Relaxed structures: GeBiSbTe4

In a sheet of GeBiSbTe4, a fraction x of the Ge atoms was replaced by Sn. Every composition used one cell of 14 atoms with 2 of these sites, and the atoms and the in-plane lattice relaxed.

A sheet of SnGeBi2Sb2Te8, relaxed in PBEsol (GPAW):
14
Lattice="0 -7.3935 0 4.2612 0 0 0 0 24.1615" pbc="T T F"
Te 2.131 -3.553 6.399
Te 0 -0.126 6.508
Sn 0 -4.909 7.908
Ge 2.131 -1.251 7.936
Te 2.131 -6.159 10.085
Te 0 -2.463 10.066
Sb 2.131 -3.713 11.738
Bi 0 -7.389 11.922
Te 0 -4.853 13.804
Te 2.131 -1.303 13.884
Bi 2.131 -6.177 15.801
Sb 0 -2.458 15.925
Te 2.131 -3.655 17.579
Te 0 -0.049 17.578

A sheet of SnBiSbTe4, relaxed in PBEsol (GPAW):
14
Lattice="0 -7.46 0 4.3038 0 0 0 0 24.2465" pbc="T T F"
Te 2.152 -3.708 6.367
Te 0 -0.006 6.386
Sn 0 -4.963 7.936
Sn 2.152 -1.243 7.959
Te 2.152 -6.188 10.186
Te 0 -2.512 10.193
Sb 2.152 -3.747 11.868
Bi 0 -7.455 11.992
Te 0 -4.909 13.878
Te 2.152 -1.303 13.936
Bi 2.152 -6.235 15.864
Sb 0 -2.485 15.954
Te 2.152 -3.677 17.592
Te 0 -0.061 17.602
